Relaxed structures: ScCu3In2O6

In ScCu3In2O6, every In atom was replaced by Al or Ga. Each began in the structure of ScCu3In2O6, and the atoms and the lattice relaxed within its symmetry.

ScCu3In2O6 (P-3m1), relaxed in r2SCAN:
{"group": "P-3m1", "cell": {"a": 3.275, "c": 17.235}, "sites": [["Cu", "1b", 0, 0, 0.5], ["Cu", "2d", "1/3", "2/3", 0.1628], ["In", "2d", "1/3", "2/3", 0.6685], ["O", "2c", 0, 0, 0.3938], ["O", "2d", "1/3", "2/3", 0.0575], ["O", "2d", "1/3", "2/3", 0.2692], ["Sc", "1a", 0, 0, 0]]}

ScCu3In2O6 (P-3m1), relaxed in PBEsol:
{"group": "P-3m1", "cell": {"a": 3.271, "c": 17.167}, "sites": [["Cu", "1b", 0, 0, 0.5], ["Cu", "2d", "1/3", "2/3", 0.1621], ["In", "2d", "1/3", "2/3", 0.6688], ["O", "2c", 0, 0, 0.3939], ["O", "2d", "1/3", "2/3", 0.0571], ["O", "2d", "1/3", "2/3", 0.2684], ["Sc", "1a", 0, 0, 0]]}

ScCu3Al2O6 (P-3m1), relaxed in PBEsol:
{"group": "P-3m1", "cell": {"a": 2.965, "c": 16.994}, "sites": [["Al", "2d", "1/3", "2/3", 0.6635], ["Cu", "1b", 0, 0, 0.5], ["Cu", "2d", "1/3", "2/3", 0.1729], ["O", "2c", 0, 0, 0.3914], ["O", "2d", "1/3", "2/3", 0.0658], ["O", "2d", "1/3", "2/3", 0.2816], ["Sc", "1a", 0, 0, 0]]}

ScCu3Ga2O6 (P-3m1), relaxed in PBEsol:
{"group": "P-3m1", "cell": {"a": 3.049, "c": 17.071}, "sites": [["Cu", "1b", 0, 0, 0.5], ["Cu", "2d", "1/3", "2/3", 0.1696], ["Ga", "2d", "1/3", "2/3", 0.6651], ["O", "2c", 0, 0, 0.3924], ["O", "2d", "1/3", "2/3", 0.0632], ["O", "2d", "1/3", "2/3", 0.2773], ["Sc", "1a", 0, 0, 0]]}

ScCu3Ga2O6 (P-3m1), held on the lattice of ScCu3In2O6, relaxed in r2SCAN:
{"group": "P-3m1", "cell": {"a": 3.275, "c": 17.236}, "sites": [["Cu", "1b", 0, 0, 0.5], ["Cu", "2d", "1/3", "2/3", 0.1693], ["Ga", "2d", "1/3", "2/3", 0.6653], ["O", "2c", 0, 0, 0.3905], ["O", "2d", "1/3", "2/3", 0.0608], ["O", "2d", "1/3", "2/3", 0.2789], ["Sc", "1a", 0, 0, 0]]}

ScCu3Ga2O6 (P-3m1), held on the lattice of ScCu3In2O6, relaxed in PBEsol:
{"group": "P-3m1", "cell": {"a": 3.271, "c": 17.167}, "sites": [["Cu", "1b", 0, 0, 0.5], ["Cu", "2d", "1/3", "2/3", 0.1687], ["Ga", "2d", "1/3", "2/3", 0.6656], ["O", "2c", 0, 0, 0.3907], ["O", "2d", "1/3", "2/3", 0.0605], ["O", "2d", "1/3", "2/3", 0.2781], ["Sc", "1a", 0, 0, 0]]}
